Pt4SiPb3 (Pm)

This crystal was built from Ni4SiGe3 (Pm; itself made from NiGe by substitution) by replacing Ni by Pt, then replacing Ge by Pb. Relaxed with r2SCAN (GPAW) in place of r2SCAN (VASP), this cell has proportions that differ by 2%, so its geometry is uncertain.

r2SCAN: meta-GGA DFT (VASP), gave the structure
PBEsol: plane-wave DFT (VASP), relaxed for itself
PET-MAD-S 1.6: machine-learned potential, relaxed for itself

Computing times, on virtual CPUs of a shared Intel Xeon server
Method | k-points | One run
r2SCAN (VASP) | 7×10×6 | not given
r2SCAN (GPAW) | 7×10×6 | 9.2 min on 8 CPUs
PBEsol (VASP) | 7×10×6 | not given
TPSS (VASP) | 7×10×6 | not given
PET-MAD-S 1.6 | n/a | under 1 s on 1 CPU
One run is the wall time to compute the 8-atom cell from scratch, at fixed geometry with those k-points, plus any analysis of its bands, orbitals and charges, which differs between methods.

The density of states is a broadened average over interpolated bands, and can be 20% or more from the value at the Fermi level itself.

data_Pt4SiPb3
_symmetry_space_group_name_H-M 'Pm'
_symmetry_Int_Tables_number 6
_cell_length_a 6.737
_cell_length_b 3.667
_cell_length_c 6.744
_cell_angle_alpha 90
_cell_angle_beta 95.38
_cell_angle_gamma 90
loop_
_atom_site_label
_atom_site_fract_x
_atom_site_fract_y
_atom_site_fract_z
Si1 0.7032 0 0.0849
Pt1 0.5316 0 0.7437
Pt2 0.5416 0.5 0.2344
Pt3 0.9531 0 0.8644
Pt4 0.9506 0.5 0.1987
Pb1 0.2693 0.5 0.9005
Pb2 0.2492 0 0.3919
Pb3 0.8014 0.5 0.5814

At 0 K, PET-MAD-S 1.6 finds it unstable, with imaginary vibration in a supercell of 32 atoms (down to 29i cm⁻¹).

Property | Method and value
Formation energy (eV/atom) | r2SCAN gives −0.313, PBEsol gives −0.253, PET-MAD-S 1.6 gives −0.301
Volume per atom (Å³) | r2SCAN gives 20.73, PBEsol gives 20.02, PET-MAD-S 1.6 gives 20.77
Bulk modulus (GPa) | PET-MAD-S 1.6 gives 74
Density of states at E_F (states/eV per atom) | r2SCAN gives 0.37, PBEsol gives 0.35

It has no band gap in r2SCAN.